Computed properties of Zn2Pb (Fm-3m)

Zn2Pb was derived from Mg2Pb (Fm-3m) by replacing Mg by Zn.

We optimised the atoms and lattice with plane-wave PBEsol in VASP, keeping the symmetry. For comparison we relaxed it with the machine-learned potential PET-OMAD-S and LDA (GPAW).

Computing times, on virtual CPUs of a shared Intel Xeon server
Method | k-points | One run
PBEsol (VASP) | 9×9×9 | not given
LDA (GPAW) | 9×9×9 | 32 s on 2 CPUs
r2SCAN (VASP) | 9×9×9 | not given
PET-OMAD-S | n/a | under 1 s on 1 CPU
One run is the wall time to compute the 3-atom cell from scratch, at fixed geometry with those k-points, plus any analysis of its bands, orbitals and charges, which differs between methods.

A machine-learned potential finds that this structure, once disturbed, distorts and gains at least 206 meV per atom. The Fermi velocity is from interpolated bands, which at times puts it 10 to 20% too low. The density of states is a broadened average over interpolated bands, and can be 20% or more from the value at the Fermi level itself.

The crystal is cubic, Fm-3m (No. 225), with a = 6.519 Å. Its sites are Zn 8c (1/4, 1/4, 1/4); Pb 4a (0, 0, 0).

Formation energy (eV/atom): PBEsol gives 0.326, LDA gives 0.326
Volume per atom (Å³): PBEsol gives 23.08, PET-OMAD-S gives 22.78, LDA gives 21.86
Density of states at E_F (states/eV per atom): PBEsol gives 0.29, LDA gives 0.28
Highest phonon at Γ (cm⁻¹): PBEsol gives 119, PET-OMAD-S gives 119, LDA gives 125
Mean Fermi velocity (10⁵ m/s): PBEsol gives 10.5, LDA gives 11.0

It has no band gap in PBEsol, and the states at the Fermi level are mainly Pb p, Zn s and Zn p. Local-orbital WC in the program SIESTA disagrees on the formation energy, giving 0.477 eV/atom.

At 0 K, PBEsol finds almost no stiffness against one strain. In PBEsol it is unstable against its elements.